Relaxed structures: InN

One point defect at a time was put into InN: F interstitial; Co interstitial. The perfect cell has 32 atoms. Its lattice was held, and the atoms relaxed.

A neutral F interstitial in InN (Fm-3m), 32-atom cell, relaxed in r2SCAN:
{"group": "R3m", "cell": {"a": 13.167, "c": 8.063}, "sites": [["F", "3a", 0, 0, 0.9195], ["In", "3a", 0, 0, 0.4839], ["In", "9b", 0.001, 0.5005, 0.4945], ["In", "9b", 0.0887, 0.1773, 0.1615], ["In", "9b", 0.1755, 0.0877, 0.8142], ["In", "18c", 0.0009, 0.2522, 0.4988], ["N", "3a", 0, 0, 0.2156], ["N", "9b", 0.0067, 0.5033, 0.999], ["N", "9b", 0.0826, 0.1651, 0.6614], ["N", "9b", 0.1988, 0.0994, 0.3503], ["N", "18c", 0.0907, 0.4193, 0.6576]]}

A neutral F interstitial in InN (Fm-3m), 32-atom cell, relaxed in PBEsol:
{"group": "R3m", "cell": {"a": 13.146, "c": 8.05}, "sites": [["F", "3a", 0, 0, 0.924], ["In", "3a", 0, 0, 0.4872], ["In", "9b", 0.0012, 0.5006, 0.4938], ["In", "9b", 0.0887, 0.1773, 0.1611], ["In", "9b", 0.1756, 0.0878, 0.8142], ["In", "18c", 0.0009, 0.2523, 0.4984], ["N", "3a", 0, 0, 0.2203], ["N", "9b", 0.0068, 0.5034, 0.9986], ["N", "9b", 0.0822, 0.1645, 0.6615], ["N", "9b", 0.1991, 0.0995, 0.3492], ["N", "18c", 0.0908, 0.4194, 0.6571]]}

A neutral F interstitial in InN (Fm-3m), 32-atom cell, relaxed in r2SCAN+rVV10:
{"group": "R3m", "cell": {"a": 13.13, "c": 8.04}, "sites": [["F", "3a", 0, 0, 0.92], ["In", "3a", 0, 0, 0.4842], ["In", "9b", 0.0011, 0.5005, 0.4944], ["In", "9b", 0.0887, 0.1773, 0.1615], ["In", "9b", 0.1754, 0.0877, 0.8144], ["In", "18c", 0.0009, 0.2523, 0.4988], ["N", "3a", 0, 0, 0.2159], ["N", "9b", 0.0065, 0.5032, 0.9989], ["N", "9b", 0.0825, 0.1651, 0.6613], ["N", "9b", 0.1983, 0.0992, 0.3498], ["N", "18c", 0.0905, 0.4192, 0.6576]]}

A neutral Co interstitial in InN (Fm-3m), 32-atom cell, spin-polarized, relaxed in r2SCAN:
{"group": "I-43m", "cell": {"a": 9.31}, "sites": [["Co", "2a", 0, 0, 0], ["In", "8c", 0.1457, 0.1457, 0.8543], ["In", "24g", 0.1208, 0.1208, 0.3727], ["N", "8c", 0.1305, 0.1305, 0.1305], ["N", "24g", 0.1189, 0.3739, 0.3739]]}

A neutral Co interstitial in InN (Fm-3m), 32-atom cell, spin-polarized, relaxed in PBEsol:
{"group": "I-43m", "cell": {"a": 9.296}, "sites": [["Co", "2a", 0, 0, 0], ["In", "8c", 0.146, 0.146, 0.854], ["In", "24g", 0.1207, 0.1207, 0.3724], ["N", "8c", 0.1304, 0.1304, 0.1304], ["N", "24g", 0.1186, 0.3738, 0.3738]]}

A neutral Co interstitial in InN (Fm-3m), 32-atom cell, spin-polarized, relaxed in r2SCAN+rVV10:
{"group": "I-43m", "cell": {"a": 9.284}, "sites": [["Co", "2a", 0, 0, 0], ["In", "8c", 0.1457, 0.1457, 0.8543], ["In", "24g", 0.1208, 0.1208, 0.3727], ["N", "8c", 0.1304, 0.1304, 0.1304], ["N", "24g", 0.1188, 0.3738, 0.3738]]}
